Relaxed structures from a DFT study of Re on C's site in SiC (F-43m)

They can include metastable forms and reference structures, such as a clean host or a free molecule. Learned potentials proposed many of the starting structures, and made any amorphous part.

A periodic cell (C71ReSi72, atomic moments summing to 0.8 μB), relaxed in r2SCAN:
144
Lattice="-8.7134 -6.535 6.535 -8.7134 -6.535 -6.535 8.7134 -6.535 6.535" pbc="T T T"
Si -8.707 -8.693 -4.36
Si -6.367 -6.617 -3.986
C -9.796 -9.792 -3.266
C -5.449 -9.807 -3.257
C -7.622 -7.691 -3.157
C -5.331 -5.418 -3.109
Si -13.069 -10.882 -2.177
Si -8.713 -10.891 -2.172
Si -10.888 -8.706 -2.179
Si -8.716 -6.541 -2.156
Si -6.525 -8.761 -2.115
Si -4.287 -6.544 -2.092
C -5.444 -11.979 -1.082
C -11.977 -9.793 -1.091
C -7.627 -9.828 -1.055
C -3.284 -9.788 -1.09
C -9.806 -7.624 -1.076
C -5.436 -7.631 -1.059
C -3.229 -5.441 -1.035
Si -13.03 -13.063 0.01
Si -4.358 -13.07 0.002
Si -10.893 -10.889 -0.003
Si -6.535 -10.903 0.017
Si -2.208 -10.875 -0.011
Si -8.719 -8.717 0.01
Si -4.351 -8.714 0.021
Si -6.539 -6.539 0.013
Si -2.157 -6.534 0.03
Si -4.367 -4.368 0.018
Si -0.008 -4.357 0.005
Si -2.238 -2.227 -0.009
Re -15.777 -12.644 0.543
C -5.444 -14.151 1.096
C -11.981 -11.973 1.099
C -7.63 -11.983 1.086
C -3.272 -11.979 1.09
C -9.811 -9.805 1.09
C -5.447 -9.805 1.099
C -1.042 -9.85 1.058
C -7.632 -7.625 1.098
C -3.244 -7.639 1.103
C 1.09 -7.616 1.088
C -5.451 -5.457 1.103
C -1.077 -5.443 1.112
C -3.293 -3.291 1.103
C 1.081 -3.269 1.099
C -1.194 -1.153 1.088
Si 0.167 -11.063 2.014
Si -13.058 -15.255 2.2
Si -8.717 -15.24 2.177
Si -4.361 -15.246 2.183
Si -10.891 -13.072 2.182
Si -6.536 -13.054 2.17
Si -2.194 -13.075 2.185
Si -13.081 -10.89 2.181
Si -8.722 -10.895 2.175
Si -4.353 -10.89 2.181
Si -2.134 -8.752 2.167
Si -10.902 -8.713 2.171
Si -6.54 -8.716 2.181
Si 2.185 -8.696 2.182
Si -4.345 -6.545 2.184
Si 0.012 -6.534 2.188
Si -2.177 -4.355 2.19
Si 2.177 -4.358 2.183
C -7.629 -14.126 3.242
C -1.042 -12.014 3.225
C 1.125 -9.851 3.223
C -9.803 -16.332 3.267
C -5.449 -16.329 3.27
C -11.97 -14.159 3.285
C -3.276 -14.156 3.275
C -9.811 -11.978 3.266
C -5.447 -11.971 3.266
C -11.986 -9.8 3.269
C -7.637 -9.801 3.267
C -3.248 -9.812 3.26
C -9.822 -7.622 3.256
C -5.442 -7.632 3.267
C -1.071 -7.64 3.261
C 3.264 -7.611 3.269
C -3.265 -5.449 3.276
C 1.095 -5.443 3.278
Si -6.533 -15.191 4.315
Si -2.136 -10.903 4.321
Si 0.024 -8.75 4.323
Si -8.737 -8.714 4.349
Si -4.343 -8.718 4.349
Si -6.547 -6.525 4.319
Si -8.719 -17.423 4.367
Si -10.885 -15.248 4.364
Si -8.72 -13.062 4.353
Si -4.352 -13.054 4.354
Si -10.897 -10.893 4.36
Si -6.542 -10.888 4.351
Si 2.191 -10.878 4.389
Si 4.341 -8.716 4.354
Si -2.168 -6.547 4.35
Si 2.181 -6.533 4.365
Si 4.353 -4.357 4.357
C -7.634 -16.233 5.379
C -9.807 -14.146 5.449
C -5.441 -14.136 5.434
C -7.633 -11.973 5.441
C -3.247 -11.971 5.43
C -9.813 -9.807 5.446
C -5.44 -9.803 5.436
C -1.073 -9.81 5.432
C -7.64 -7.636 5.421
C -3.26 -7.63 5.44
C 1.091 -7.637 5.436
C 5.425 -7.632 5.435
C -5.436 -5.457 5.436
C -1.092 -5.45 5.442
C 1.093 -11.981 5.457
C 3.269 -9.793 5.469
Si 8.347 -6.608 6.37
Si -6.46 -17.159 6.452
Si -8.719 -15.23 6.527
Si -4.319 -15.194 6.523
Si -6.544 -13.063 6.525
Si -2.168 -13.052 6.535
Si -4.346 -10.889 6.525
Si 0.008 -10.885 6.537
Si -6.541 -8.76 6.542
Si -2.169 -8.72 6.523
Si 2.181 -8.704 6.544
Si 0 -6.542 6.525
C -5.382 -16.238 7.63
C -3.25 -14.128 7.62
C -5.458 -11.971 7.604
C -1.083 -11.966 7.624
C -3.266 -9.798 7.62
C 1.092 -9.794 7.629
C -5.418 -7.64 7.641
C -1.093 -7.625 7.616
Si -4.379 -13.061 8.688
Si -0.011 -13.065 8.713
Si -2.181 -10.884 8.71
Si 2.175 -10.885 8.718
C -3.312 -11.971 9.757
C 1.076 -11.972 9.804
Si -2.263 -13.075 10.822
C -1.249 -11.95 11.868

A periodic cell (C71ReSi72, charge +2, atomic moments summing to 0.8 μB), relaxed in r2SCAN:
144
Lattice="-8.7134 -6.535 6.535 -8.7134 -6.535 -6.535 8.7134 -6.535 6.535" pbc="T T T"
C -9.767 -7.591 -5.418
Si -6.33 -6.923 -4.21
C -5.445 -5.451 -3.267
C -7.639 -7.705 -3.201
Si -10.891 -8.713 -2.181
Si -4.337 -6.563 -2.159
Si -8.716 -6.54 -2.157
Si -6.525 -8.775 -2.121
C -9.809 -11.981 -1.086
C -11.984 -9.807 -1.091
C -7.631 -9.829 -1.065
C -3.28 -9.8 -1.098
C -9.805 -7.631 -1.087
C -5.45 -7.63 -1.084
C -3.272 -5.438 -1.096
Si -8.72 -13.066 0.004
Si -10.885 -10.889 0.001
Si -6.535 -10.905 0.012
Si -2.209 -10.885 -0.015
Si -8.714 -8.72 0.009
Si -4.362 -8.716 0.005
Si -0.012 -8.689 -0.01
Si -6.535 -6.54 0.012
Si -2.183 -6.527 -0.006
Si -4.35 -4.348 0.004
Si -2.152 -2.155 0.005
Si 0.099 -12.972 0.093
C -11.978 -11.987 1.088
C -7.629 -11.979 1.09
C -3.269 -11.979 1.091
C -9.806 -9.801 1.096
C -5.446 -9.808 1.09
C -1.213 -9.699 1.056
C -7.621 -7.63 1.091
C -3.305 -7.586 1.078
C 1.079 -7.62 1.086
C -5.455 -5.43 1.085
C -1.087 -5.444 1.078
C -3.253 -3.254 1.084
C 1.091 -3.272 1.092
Re 1.616 -11.458 1.69
Si -10.883 -13.073 2.184
Si -6.538 -13.059 2.165
Si -2.199 -13.08 2.178
Si -13.01 -10.9 2.19
Si -8.712 -10.885 2.185
Si -4.363 -10.893 2.18
Si -10.883 -8.711 2.19
Si -6.535 -8.721 2.178
Si 2.167 -8.652 2.188
Si -2.258 -8.64 2.186
Si -8.707 -6.544 2.18
Si -4.376 -6.515 2.172
Si -0.01 -6.524 2.178
Si -2.169 -4.355 2.163
Si 2.175 -4.365 2.184
Si -0.01 -2.202 2.181
Si -0.384 -10.686 2.317
C -7.633 -14.134 3.24
C -3.249 -5.446 3.24
C -11.974 -14.17 3.267
C -3.275 -14.164 3.27
C -9.806 -11.973 3.269
C -5.448 -11.985 3.264
C -1.164 -11.996 3.331
C -11.975 -9.796 3.279
C -7.623 -9.794 3.278
C -3.281 -9.795 3.275
C 1.086 -9.802 3.265
C -9.793 -7.619 3.28
C -5.445 -7.627 3.257
C -1.102 -7.616 3.265
C 3.27 -7.619 3.28
C 1.084 -5.449 3.271
C -1.094 -3.276 3.272
C 3.273 -3.285 3.275
Si -6.534 -15.197 4.296
Si -8.715 -13.06 4.35
Si -6.533 -6.548 4.332
Si -4.311 -4.346 4.299
Si -10.887 -15.255 4.359
Si -4.363 -13.072 4.354
Si -10.88 -10.883 4.365
Si -6.536 -10.897 4.35
Si -2.238 -10.881 4.413
Si 2.175 -10.894 4.417
Si -8.701 -8.694 4.378
Si -4.37 -8.71 4.361
Si -0.033 -8.694 4.374
Si 4.366 -8.704 4.366
Si -2.182 -6.526 4.359
Si 2.173 -6.529 4.364
Si -0.004 -4.364 4.362
Si 4.36 -4.373 4.362
C -7.648 -16.266 5.357
C -9.807 -14.15 5.438
C -5.456 -14.163 5.445
C -7.623 -11.981 5.442
C -5.444 -9.819 5.44
C 3.271 -9.794 5.449
C -3.265 -7.628 5.442
C 1.082 -7.627 5.442
C -5.379 -5.466 5.361
C -9.771 -18.488 5.479
C -3.292 -11.997 5.467
C 1.083 -11.987 5.454
C -9.791 -9.791 5.454
C -1.096 -9.806 5.451
C -7.596 -7.594 5.48
C 5.459 -7.617 5.454
C 3.266 -5.451 5.45
Si -6.425 -17.308 6.206
Si -4.361 -15.251 6.512
Si -6.538 -13.062 6.532
Si -2.186 -13.084 6.539
Si -8.709 -10.893 6.531
Si -4.367 -10.904 6.546
Si -0.01 -10.896 6.547
Si -6.529 -8.746 6.521
Si -2.179 -8.714 6.541
Si 2.171 -8.709 6.539
Si -4.338 -6.543 6.53
Si 4.356 -6.537 6.535
C -3.287 -14.182 7.633
C -5.451 -11.988 7.636
C -1.087 -12.003 7.625
C -3.235 -9.846 7.618
C 1.081 -9.8 7.622
C -5.345 -7.747 7.593
C -1.095 -7.622 7.623
C 3.265 -7.622 7.618
C -5.489 -16.378 7.666
Si -4.353 -13.069 8.724
Si -2.163 -10.917 8.715
Si 2.171 -10.884 8.707
Si -4.286 -8.793 8.724
Si -0.006 -8.708 8.706
Si 4.359 -8.708 8.699
C -3.253 -11.99 9.815
C 1.089 -11.979 9.8
C -1.095 -9.802 9.791
C 3.27 -9.794 9.788
Si -2.153 -13.065 10.916
Si -0.014 -10.888 10.867

A periodic cell (C35ReSi36, charge +1, atomic moments summing to 1.5 μB), relaxed in r2SCAN:
72
Lattice="0 -4.3567 8.7134 8.7134 0 4.3567 -4.3567 8.7134 0" pbc="T T T"
Si 0.114 0.121 0.123
C -1.208 3.345 1.059
Re 1.639 1.63 1.637
Si -2.249 4.407 2.182
Si 0.056 6.471 2.182
Si 2.306 -0.374 2.306
Si -0.364 2.31 2.299
C 3.263 1.072 3.249
C 1.086 3.269 3.242
C 1.054 -1.207 3.343
C -1.217 1.07 3.332
C -1.094 5.433 3.27
C 3.269 5.455 3.267
C 1.104 7.614 3.263
Si -0.021 -0.004 4.341
Si 4.362 -0.021 4.343
Si 6.503 2.18 4.337
Si 4.343 4.358 4.346
Si 2.166 2.178 4.369
Si -0.012 4.347 4.352
Si -2.184 6.471 4.411
Si 2.214 6.557 4.356
C 3.27 -1.099 5.43
C 1.068 1.101 5.401
C 5.425 1.086 5.43
C -1.102 3.25 5.435
C 3.263 3.262 5.43
C 1.127 5.438 5.4
C 5.403 5.465 5.437
C -3.283 5.408 5.472
C 3.283 7.66 5.465
Si -0.028 -2.18 6.508
Si 2.179 0.045 6.467
Si 6.5 -0.008 6.528
Si -0.014 2.168 6.524
Si 4.351 2.181 6.524
Si -2.18 4.326 6.532
Si 2.171 4.343 6.522
Si 0.052 6.526 6.47
Si 4.315 6.52 6.537
C 1.064 -1.022 7.505
C -1.009 5.412 7.514
C 5.428 -1.103 7.612
C -1.099 1.067 7.601
C 3.26 1.091 7.603
C 1.083 3.25 7.609
C 5.419 3.274 7.626
C 3.241 5.426 7.619
C -3.252 3.29 7.665
Si 2.308 -2.057 8.353
Si 6.521 -2.189 8.697
Si -0.008 -0.008 8.696
Si 4.349 0.004 8.69
Si -2.183 2.147 8.696
Si 2.181 2.176 8.703
Si 0.009 4.338 8.708
Si 4.333 4.351 8.719
Si 6.458 2.18 8.76
C 5.454 -3.29 9.797
C 3.267 -1.104 9.787
C 7.597 -1.096 9.779
C 1.108 1.054 9.777
C 5.396 1.091 9.837
C -1.01 3.143 9.775
C 3.26 3.262 9.811
Si 4.395 -2.199 10.866
Si 2.19 0.036 10.875
Si 6.516 -0.009 10.878
Si 4.352 2.206 10.926
Si 2.204 4.357 10.912
C 7.647 -3.247 12.011
C 5.421 -1.092 11.965

A periodic cell (C35ReSi36, charge +3), relaxed in HSE06:
72
Lattice="0 -4.3567 8.7134 8.7134 0 4.3567 -4.3567 8.7134 0" pbc="T T T"
Si 0.063 0.068 0.068
C -1.169 3.34 1.057
Re 1.644 1.637 1.646
Si -2.24 4.414 2.185
Si 0.065 6.488 2.185
Si 2.359 -0.383 2.358
Si -0.379 2.358 2.353
C 3.225 1.116 3.219
C 1.126 3.229 3.208
C 1.055 -1.169 3.339
C -1.182 1.059 3.331
C -1.085 5.443 3.267
C 3.277 5.461 3.277
C 1.097 7.63 3.268
Si 6.512 2.179 4.343
Si -0.015 -0.003 4.378
Si 4.365 -0.019 4.354
Si 2.182 2.194 4.407
Si -0.016 4.352 4.354
Si 4.354 4.364 4.358
Si -2.178 6.478 4.417
Si 2.208 6.558 4.355
C 3.27 -1.091 5.438
C 1.075 1.109 5.418
C 5.424 1.094 5.43
C -1.09 3.255 5.433
C 3.277 3.27 5.447
C 1.128 5.423 5.395
C 5.419 5.473 5.441
C -3.275 5.418 5.472
C 3.279 7.658 5.471
Si -0.021 -2.183 6.514
Si 6.5 -0.008 6.528
Si 2.184 0.056 6.482
Si -0.005 2.181 6.538
Si 4.357 2.184 6.537
Si -2.178 4.331 6.529
Si 2.184 4.348 6.533
Si 0.058 6.526 6.473
Si 4.322 6.523 6.538
C 1.059 -1.024 7.539
C -1.011 5.407 7.545
C 5.43 -1.102 7.622
C -1.094 1.083 7.608
C 3.265 1.087 7.619
C 1.097 3.258 7.616
C 5.439 3.271 7.628
C 3.255 5.436 7.625
C -3.245 3.289 7.656
Si 2.357 -2.006 8.335
Si 6.538 -2.184 8.705
Si -0.003 0.025 8.701
Si 4.351 0.001 8.689
Si -2.18 2.156 8.698
Si 2.192 2.188 8.71
Si 0.045 4.347 8.713
Si 4.343 4.354 8.719
Si 6.463 2.177 8.766
C 5.468 -3.278 9.807
C 3.225 -1.147 9.832
C 7.608 -1.092 9.796
C 1.112 1.07 9.784
C 5.394 1.069 9.838
C -1.014 3.187 9.771
C 3.271 3.268 9.813
Si 4.428 -2.184 10.885
Si 6.528 -0.007 10.89
Si 2.2 0.064 10.89
Si 4.352 2.203 10.919
Si 2.21 4.358 10.91
C 7.648 -3.244 12.012
C 5.438 -1.082 11.982

A periodic cell (C35ReSi36, charge +2, net moment 1 μB), relaxed in HSE06:
72
Lattice="0 -4.3567 8.7134 8.7134 0 4.3567 -4.3567 8.7134 0" pbc="T T T"
Si 0.091 0.1 0.09
C -1.211 3.372 1.051
Re 1.618 1.602 1.683
Si -2.253 4.423 2.186
Si 0.073 6.471 2.185
Si 2.381 -0.399 2.328
Si -0.374 2.382 2.302
C 3.266 1.075 3.25
C 1.102 3.266 3.239
C 1.067 -1.169 3.335
C -1.172 1.081 3.321
C -1.089 5.443 3.271
C 3.277 5.46 3.274
C 1.111 7.617 3.267
Si 6.509 2.188 4.34
Si -0.01 0.005 4.361
Si 4.381 -0.024 4.357
Si 2.18 2.184 4.392
Si -0.017 4.359 4.364
Si 4.353 4.364 4.353
Si -2.175 6.486 4.417
Si 2.215 6.558 4.362
C 3.276 -1.091 5.44
C 1.078 1.108 5.416
C 5.436 1.095 5.437
C -1.096 3.258 5.443
C 3.275 3.268 5.439
C 1.129 5.436 5.411
C 5.409 5.479 5.439
C -3.276 5.423 5.47
C 3.287 7.666 5.471
Si -0.021 -2.174 6.513
Si 2.187 0.047 6.481
Si 6.512 0.003 6.532
Si -0.005 2.179 6.533
Si 4.358 2.182 6.533
Si -2.179 4.339 6.535
Si 2.185 4.349 6.531
Si 0.051 6.532 6.485
Si 4.326 6.532 6.538
C 1.065 -1.021 7.526
C -1.017 5.418 7.546
C 5.437 -1.096 7.624
C -1.094 1.08 7.602
C 3.264 1.089 7.615
C 1.097 3.258 7.613
C 5.428 3.277 7.63
C 3.257 5.439 7.623
C -3.247 3.292 7.659
Si 2.293 -2.052 8.38
Si 6.536 -2.183 8.704
Si -0.005 0.011 8.696
Si 4.342 -0.006 8.691
Si -2.177 2.154 8.696
Si 2.189 2.183 8.709
Si 0.029 4.342 8.71
Si 4.34 4.357 8.724
Si 6.47 2.185 8.757
C 5.464 -3.282 9.802
C 3.229 -1.144 9.831
C 7.609 -1.088 9.784
C 1.12 1.056 9.783
C 5.397 1.072 9.832
C -0.987 3.144 9.766
C 3.268 3.267 9.815
Si 4.415 -2.198 10.883
Si 2.195 0.049 10.892
Si 6.528 -0.007 10.883
Si 4.356 2.204 10.92
Si 2.21 4.36 10.912
C 7.649 -3.241 12.011
C 5.431 -1.085 11.971

A periodic cell (C35ReSi36, charge +1, net moment 2 μB), relaxed in HSE06:
72
Lattice="0 -4.3567 8.7134 8.7134 0 4.3567 -4.3567 8.7134 0" pbc="T T T"
C -1.056 3.24 1.068
Si 0.123 2.057 2.052
Si -2.157 4.33 2.179
Si 2.171 4.391 2.19
Si -0.016 6.532 2.199
Si 2.309 -0.125 2.546
C -1.045 1.077 3.243
C 1.111 3.241 3.223
C -1.093 5.431 3.278
C 3.253 5.464 3.284
C 1.073 7.623 3.274
C 1.065 -1.165 3.388
C 3.345 1.122 3.382
Si 3.984 8.585 4.23
Si -2.146 2.187 4.335
Si 0 4.318 4.333
Si -0.015 0.008 4.388
Si 4.41 0.005 4.421
Si 2.182 2.218 4.372
Si 6.506 2.207 4.36
Si 4.34 4.372 4.369
Si -2.173 6.481 4.42
Si 2.112 6.485 4.367
C 1.081 1.132 5.428
C -1.088 3.266 5.441
C 3.27 -1.085 5.459
C 5.47 1.105 5.484
C 3.263 3.292 5.465
C -3.293 5.427 5.48
C 1.05 5.413 5.452
C 5.441 5.438 5.469
C 3.157 7.548 5.482
Si -0.017 -2.169 6.545
Si 4.355 -2.167 6.544
Si 2.182 0.071 6.487
Si -0.009 2.193 6.538
Si 4.361 2.203 6.543
Si -2.195 4.348 6.503
Si 2.169 4.365 6.549
Si 6.529 0.005 6.567
Si 4.353 6.53 6.554
C 1.06 -0.972 7.546
C 5.434 -1.08 7.641
C -1.106 1.111 7.627
C 3.268 1.115 7.62
C -3.284 3.272 7.645
C 1.075 3.274 7.631
C 5.453 3.274 7.63
C -1.117 5.451 7.631
C 3.254 5.452 7.64
Si 2.3 -1.817 8.582
Si 6.526 -2.163 8.723
Si -0.02 0.032 8.714
Si 4.397 0.073 8.714
Si -2.202 2.139 8.734
Si 2.166 2.186 8.714
Si 0.015 4.37 8.715
Si 4.346 4.356 8.715
Re 1.64 -3.847 9.233
C 5.403 -3.246 9.788
C 7.602 -1.077 9.821
C 3.332 -0.968 9.824
C 1.071 1.108 9.807
C 5.468 1.139 9.809
C -1.109 3.278 9.816
C 3.247 3.276 9.801
Si 2.108 4.357 10.845
Si 4.343 -2.156 10.898
Si 6.519 0.019 10.903
Si 4.336 2.191 10.889
C 7.499 -3.239 11.909
C 5.423 -1.062 11.989

A periodic cell (C35ReSi36, net moment 1 μB), relaxed in HSE06:
72
Lattice="0 -4.3567 8.7134 8.7134 0 4.3567 -4.3567 8.7134 0" pbc="T T T"
C -1.051 3.236 1.068
Si 0.156 2.014 2.016
Si -2.151 4.327 2.179
Si 2.174 4.386 2.189
Si -0.017 6.534 2.196
Si 2.33 -0.052 2.526
C -1.036 1.074 3.241
C 1.115 3.231 3.218
C -1.089 5.428 3.279
C 3.248 5.465 3.282
C 1.069 7.622 3.277
C 1.091 -1.14 3.378
C 3.37 1.133 3.422
Si 3.951 8.625 4.208
Si -2.142 2.181 4.333
Si 0.003 4.31 4.33
Si -0.004 0.008 4.387
Si 4.417 0.005 4.437
Si 2.189 2.221 4.381
Si 6.5 2.215 4.356
Si 4.338 4.38 4.369
Si -2.169 6.492 4.414
Si 2.11 6.487 4.367
C 1.088 1.13 5.436
C -1.091 3.263 5.44
C 1.048 5.409 5.449
C 3.275 -1.086 5.467
C 5.478 1.109 5.494
C 3.266 3.3 5.472
C -3.294 5.435 5.476
C 5.442 5.437 5.472
C 3.148 7.554 5.469
Si 2.183 0.058 6.504
Si -0.008 2.194 6.539
Si 4.362 2.204 6.547
Si -2.203 4.355 6.506
Si 4.365 6.558 6.545
Si -0.013 -2.172 6.562
Si 4.349 -2.177 6.552
Si 6.535 0.004 6.569
Si 2.17 4.373 6.552
C 5.434 -1.078 7.64
C 1.075 -0.984 7.57
C -1.104 1.112 7.628
C 3.269 1.116 7.621
C -3.299 3.26 7.627
C 1.076 3.277 7.629
C 5.455 3.275 7.633
C -1.109 5.439 7.621
C 3.26 5.467 7.635
Si 6.526 -2.157 8.725
Si 2.262 -1.9 8.651
Si -0.015 0.028 8.714
Si 4.387 0.065 8.714
Si -2.202 2.141 8.738
Si 2.163 2.186 8.711
Si 0.002 4.374 8.715
Si 4.345 4.364 8.714
Re 1.62 -3.925 9.228
C 5.39 -3.239 9.778
C 7.609 -1.074 9.824
C 3.324 -0.965 9.817
C 1.073 1.106 9.81
C 5.464 1.136 9.803
C -1.084 3.266 9.818
C 3.24 3.279 9.794
Si 2.087 4.361 10.833
Si 4.33 -2.153 10.896
Si 6.52 0.024 10.9
Si 4.336 2.195 10.887
C 7.452 -3.228 11.88
C 5.418 -1.052 11.986

A periodic cell (C35ReSi36, charge -1), relaxed in HSE06:
72
Lattice="0 -4.3567 8.7134 8.7134 0 4.3567 -4.3567 8.7134 0" pbc="T T T"
C -1.038 3.222 1.056
Si 0.206 1.969 1.97
Si -2.14 4.318 2.17
Si -0.019 6.532 2.187
Si 2.268 -0.079 2.499
C -1.02 1.063 3.228
C 1.125 3.221 3.199
C -1.084 5.418 3.277
C 3.257 5.463 3.275
C 1.071 7.613 3.269
C 1.089 -1.166 3.409
C 3.35 1.106 3.402
Si -2.124 2.171 4.322
Si 6.508 2.2 4.348
Si 0.012 4.296 4.318
Si 4.026 8.628 4.276
Si -0.003 -0.007 4.391
Si 4.411 -0.001 4.419
Si 2.192 2.211 4.364
Si 4.342 4.374 4.362
Si -2.165 6.479 4.422
Si 2.115 6.485 4.359
C 1.09 1.132 5.425
C -1.08 3.256 5.432
C 1.057 5.397 5.433
C 3.284 -1.09 5.461
C 5.477 1.101 5.484
C 3.268 3.292 5.463
C -3.29 5.421 5.477
C 5.444 5.428 5.47
C 3.133 7.543 5.464
Si 2.191 0.066 6.488
Si -0.007 2.187 6.537
Si 4.368 2.2 6.538
Si -2.197 4.349 6.505
Si 2.172 4.367 6.545
Si 0.006 6.53 6.543
Si 4.373 6.569 6.536
Si 0.002 -2.19 6.582
Si 6.54 -0.005 6.561
C 1.079 -0.954 7.546
C 5.444 -1.082 7.637
C -1.108 1.11 7.626
C 3.277 1.118 7.613
C -3.283 3.247 7.615
C 1.077 3.273 7.627
C 5.464 3.267 7.626
C -1.084 5.449 7.597
C 3.265 5.459 7.629
Si 2.26 -1.873 8.622
Si 6.534 -2.165 8.725
Si -0.012 0.029 8.704
Si 4.398 0.065 8.706
Si -2.211 2.149 8.741
Si 2.167 2.183 8.708
Si 0.004 4.378 8.721
Si 4.352 4.358 8.71
Re 1.694 -3.897 9.183
C 5.406 -3.247 9.783
C 7.614 -1.09 9.833
C 3.334 -0.952 9.802
C 1.078 1.102 9.806
C 5.478 1.131 9.795
C -1.079 3.248 9.817
C 3.248 3.272 9.791
Si 2.105 4.353 10.847
Si 4.311 -2.172 10.88
Si 2.183 0.027 10.893
Si 6.521 0.014 10.899
Si 4.354 2.196 10.886
C 7.477 -3.258 11.908
C 5.413 -1.068 11.98

A periodic cell (C35ReSi36, charge +3), relaxed in DD-RSH-CAM:
72
Lattice="0 -4.3567 8.7134 8.7134 0 4.3567 -4.3567 8.7134 0" pbc="T T T"
Si 0.058 0.064 0.063
C -1.169 3.338 1.056
Re 1.642 1.635 1.644
Si -2.239 4.413 2.185
Si 0.064 6.489 2.185
Si 2.361 -0.38 2.361
Si -0.376 2.36 2.355
C 3.227 1.118 3.221
C 1.129 3.232 3.21
C 1.054 -1.169 3.337
C -1.182 1.058 3.33
C -1.086 5.443 3.266
C 3.277 5.46 3.277
C 1.097 7.629 3.267
Si 6.512 2.178 4.342
Si -0.014 -0.002 4.377
Si 4.365 -0.02 4.354
Si 2.182 2.194 4.407
Si -0.018 4.352 4.354
Si 4.354 4.363 4.358
Si -2.178 6.479 4.416
Si 2.207 6.557 4.354
C 3.269 -1.092 5.439
C 1.076 1.109 5.42
C 5.424 1.094 5.43
C -1.09 3.255 5.434
C 3.277 3.271 5.447
C 1.128 5.423 5.396
C 5.419 5.472 5.441
C -3.275 5.419 5.471
C 3.277 7.655 5.471
Si -0.021 -2.183 6.513
Si 6.5 -0.008 6.528
Si 2.184 0.055 6.483
Si -0.005 2.181 6.539
Si 4.357 2.184 6.537
Si -2.179 4.332 6.528
Si 2.184 4.348 6.534
Si 0.057 6.525 6.474
Si 4.323 6.522 6.538
C 1.059 -1.025 7.54
C -1.012 5.406 7.546
C 5.431 -1.102 7.622
C -1.093 1.082 7.609
C 3.264 1.088 7.619
C 1.095 3.259 7.616
C 5.439 3.27 7.628
C 3.255 5.436 7.625
C -3.244 3.286 7.654
Si 2.359 -2.004 8.339
Si 6.538 -2.183 8.705
Si -0.002 0.024 8.702
Si 4.351 0.002 8.688
Si -2.18 2.155 8.699
Si 2.191 2.189 8.71
Si 0.044 4.348 8.714
Si 4.344 4.354 8.718
Si 6.464 2.177 8.765
C 5.468 -3.278 9.807
C 3.228 -1.145 9.835
C 7.609 -1.092 9.795
C 1.112 1.071 9.785
C 5.394 1.068 9.838
C -1.015 3.187 9.77
C 3.272 3.268 9.812
Si 4.428 -2.184 10.885
Si 6.529 -0.007 10.89
Si 2.199 0.064 10.889
Si 4.351 2.201 10.918
Si 2.209 4.357 10.909
C 7.646 -3.243 12.01
C 5.439 -1.082 11.982

A periodic cell (C35ReSi36, charge +2, net moment 1 μB), relaxed in DD-RSH-CAM:
72
Lattice="0 -4.3567 8.7134 8.7134 0 4.3567 -4.3567 8.7134 0" pbc="T T T"
Si 0.089 0.098 0.087
C -1.21 3.371 1.051
Re 1.616 1.6 1.681
Si -2.253 4.424 2.186
Si 0.073 6.471 2.185
Si 2.384 -0.396 2.331
Si -0.372 2.384 2.304
C 1.103 3.267 3.24
C 1.066 -1.168 3.335
C -1.171 1.081 3.32
C 3.268 1.075 3.252
C -1.09 5.443 3.271
C 3.277 5.46 3.274
C 1.111 7.617 3.267
Si 6.51 2.187 4.34
Si -0.01 0.005 4.361
Si 4.382 -0.023 4.359
Si 2.181 2.184 4.39
Si -0.016 4.359 4.364
Si 4.353 4.364 4.353
Si -2.175 6.486 4.417
Si 2.215 6.557 4.362
C 3.276 -1.091 5.44
C 1.078 1.108 5.416
C 5.437 1.095 5.437
C -1.096 3.258 5.443
C 3.275 3.268 5.439
C 1.13 5.436 5.411
C 5.409 5.479 5.439
C -3.276 5.423 5.47
C 3.287 7.665 5.471
Si -0.022 -2.174 6.513
Si 2.186 0.047 6.48
Si 6.513 0.003 6.532
Si -0.005 2.18 6.533
Si 4.358 2.182 6.533
Si -2.179 4.339 6.536
Si 2.185 4.349 6.531
Si 0.051 6.532 6.485
Si 4.327 6.533 6.538
C 1.064 -1.02 7.525
C -1.017 5.418 7.546
C 5.437 -1.096 7.624
C -1.094 1.08 7.602
C 3.264 1.089 7.615
C 1.097 3.258 7.613
C 5.428 3.277 7.63
C 3.257 5.439 7.623
C -3.247 3.291 7.658
Si 2.294 -2.05 8.379
Si 6.536 -2.183 8.704
Si -0.005 0.011 8.696
Si 4.342 -0.007 8.69
Si -2.178 2.155 8.696
Si 2.189 2.183 8.709
Si 0.029 4.342 8.71
Si 4.34 4.357 8.724
Si 6.47 2.185 8.757
C 5.463 -3.282 9.802
C 3.228 -1.144 9.832
C 7.609 -1.089 9.785
C 1.12 1.056 9.783
C 5.397 1.071 9.832
C -0.987 3.145 9.766
C 3.268 3.266 9.814
Si 4.414 -2.198 10.883
Si 2.195 0.048 10.892
Si 6.528 -0.007 10.884
Si 4.356 2.203 10.92
Si 2.209 4.36 10.912
C 7.648 -3.241 12.011
C 5.431 -1.085 11.971
